Computed properties of Ni5AgCu4Bi2 (Cm)

Ni5AgCu4Bi2 was modelled from Ni5AgCu4Sn2 (Cm; itself made from Ni3Sn by substitution) by replacing Sn by Bi.

Our DFT code relaxed the cell in r2SCAN, with our DFT code's soft PAW datasets, plane waves to 500 eV, Gaussian smearing of 0.1 eV. A copy was also relaxed with the hybrid HSE06 (our DFT code) and PBEsol (our DFT code).

Computing times, on virtual CPUs of a shared AMD EPYC server
Method | k-points | One run
r2SCAN (our DFT code) | 7×7×6 | 2.9 min on 2 CPUs
r2SCAN (VASP) | 7×7×6 | not given
PBEsol (our DFT code) | 7×7×6 | 3.3 min on 1 CPU
r2SCAN (our DFT code, second run) | 7×7×6 | 2.6 min on 1 CPU
HSE06 (our DFT code) | 7×7×6 | 3.2 min on 12 CPUs
One run is the wall time to compute the 12-atom cell from scratch, at fixed geometry with those k-points, plus any analysis of its bands, orbitals and charges, which differs between methods.

A machine-learned potential finds that this structure, once disturbed, distorts and gains at least 31 meV per atom. The properties listed below are for a state with no moment on Ni. HSE06 tends to make a metal's bands too wide and its moments too large, so a GGA is often nearer to measurement. The density of states is a broadened average over interpolated bands, and can be 20% or more from the value at the Fermi level itself.

Property | r2SCAN | HSE06 | PBEsol
Formation energy (eV/atom) | 0.240 | 0.142 | 0.179
Volume per atom (Å³) | 13.73 | 13.81 | 13.50
Density of states within 0.4 eV of E_F (states/eV per atom) | 0.57 | 0.37 | 0.60

It has no band gap in r2SCAN, and the states at the Fermi level are mainly Ni d. It has none in HSE06 either. The machine-learned potential MACE-MPA-0 has no result, as it relaxes the crystal to another structure.

In r2SCAN it is unstable against its elements.

The crystal is monoclinic, Cm (No. 8), with a = 14.420 Å, b = 4.333 Å, c = 5.739 Å, β = 113.2°. Its sites are Ni 2a (0.5081, 0, 0.755), 2a (0.5053, 0, 0.259), 2a (0.8297, 0, 0.083), 2a (0.8351, 0, 0.581), 2a (0.1602, 0, 0.396); Cu 2a (0.9994, 0, 0.496), 2a (0.3501, 0, 0.849), 2a (0.6601, 0, 0.159), 2a (0.1519, 0, 0.924); Ag 2a (0.9910, 0, 0.997); Bi 2a (0.3376, 0, 0.340), 2a (0.6714, 0, 0.662).